Relaxed structures: InTe

Sheets with different numbers of (0001) layers were taken from layered InTe, stacked as in the bulk. Each sheet stands free in vacuum, and its atoms and in-plane lattice relaxed.

InTe (R3m), relaxed in r2SCAN+D3(BJ) (GPAW):
{"group": "R3m", "cell": {"a": 4.303, "c": 26.601}, "sites": [["In", "3a", 0, 0, 0.8918], ["In", "3a", 0, 0, 0.996], ["Te", "3a", 0, 0, 0.1735], ["Te", "3a", 0, 0, 0.3811]]}

InTe (R3m), relaxed in vdW-DF (SIESTA):
{"group": "R3m", "cell": {"a": 4.498, "c": 28.027}, "sites": [["In", "3a", 0, 0, 0.8924], ["In", "3a", 0, 0, 0.9954], ["Te", "3a", 0, 0, 0.1755], ["Te", "3a", 0, 0, 0.379]]}

A sheet of InTe (R3m), 1 layer, relaxed in PBE+D3(BJ) (VASP):
4
Lattice="4.3121 0 0 -2.1561 3.7344 0 0 0 18.5863" pbc="T T F"
Te 0 0 6.488
In 0 2.49 7.897
In 0 2.49 10.686
Te 0 0 12.094

A sheet of InTe (R3m), 1 layer, relaxed in PBE+D3 (ABINIT) (doubtful):
4
Lattice="4.3625 0 0 -2.1813 3.778 0 0 0 18.5863" pbc="T T F"
Te 0 0 6.509
In 0 2.519 7.892
In 0 2.519 10.69
Te 0 0 12.073

A sheet of InTe (R3m), 1 layer, relaxed in r2SCAN+D3(BJ) (GPAW):
4
Lattice="4.2941 0 0 -2.1471 3.7188 0 0 0 18.5863" pbc="T T F"
Te 0 0 6.519
In 0 2.479 7.904
In 0 2.479 10.679
Te 0 0 12.064

A sheet of InTe (R3m), 1 layer, relaxed in vdW-DF (SIESTA):
4
Lattice="4.4769 0 0 -2.2384 3.8771 0 0 0 18.5863" pbc="T T F"
Te 0 0 6.43
In 0 2.585 7.85
In 0 2.585 10.733
Te 0 0 12.153

A sheet of InTe (R3m), 2 layers, relaxed in PBE+D3(BJ) (VASP):
8
Lattice="4.3177 0 0 -2.1588 3.7392 0 0 0 27.2751" pbc="T T F"
Te 0 0 6.48
In 0 2.493 7.885
In 0 2.493 10.675
Te 0 0 12.08
Te 0 2.493 15.195
In 2.159 1.246 16.595
In 2.159 1.246 19.385
Te 0 2.493 20.79

A sheet of InTe (R3m), 2 layers, relaxed in r2SCAN+D3(BJ) (GPAW):
8
Lattice="4.2971 0 0 -2.1485 3.7214 0 0 0 27.2751" pbc="T T F"
Te 0 0 6.398
In 0 2.481 7.781
In 0 2.481 10.555
Te 0 0 11.937
Te 0 2.481 15.335
In 2.149 1.24 16.716
In 2.149 1.24 19.49
Te 0 2.481 20.873

A sheet of InTe (R3m), 2 layers, relaxed in vdW-DF (SIESTA):
8
Lattice="4.4859 0 0 -2.2429 3.8849 0 0 0 27.2751" pbc="T T F"
Te 0 0 6.106
In 0 2.59 7.521
In 0 2.59 10.408
Te 0 0 11.825
Te 0 2.59 15.447
In 2.243 1.295 16.863
In 2.243 1.295 19.75
Te 0 2.59 21.165

A sheet of InTe (R3m), 3 layers, relaxed in PBE+D3(BJ) (VASP):
12
Lattice="4.3205 0 0 -2.1602 3.7417 0 0 0 35.9638" pbc="T T F"
Te 0 0 6.488
In 0 2.494 7.891
In 0 2.494 10.681
Te 0 0 12.085
Te 0 2.494 15.187
In 2.16 1.247 16.585
In 2.16 1.247 19.373
Te 0 2.494 20.776
Te 2.16 1.247 23.879
In 0 0 25.278
In 0 0 28.067
Te 2.16 1.247 29.47

A sheet of InTe (R3m), 3 layers, relaxed in r2SCAN+D3(BJ) (GPAW):
12
Lattice="4.2985 0 0 -2.1492 3.7226 0 0 0 35.9638" pbc="T T F"
Te 0 0 6.287
In 0 2.482 7.669
In 0 2.482 10.443
Te 0 0 11.824
Te 0 2.482 15.215
In 2.149 1.241 16.593
In 2.149 1.241 19.367
Te 0 2.482 20.747
Te 2.149 1.241 24.137
In 0 0 25.516
In 0 0 28.29
Te 2.149 1.241 29.673
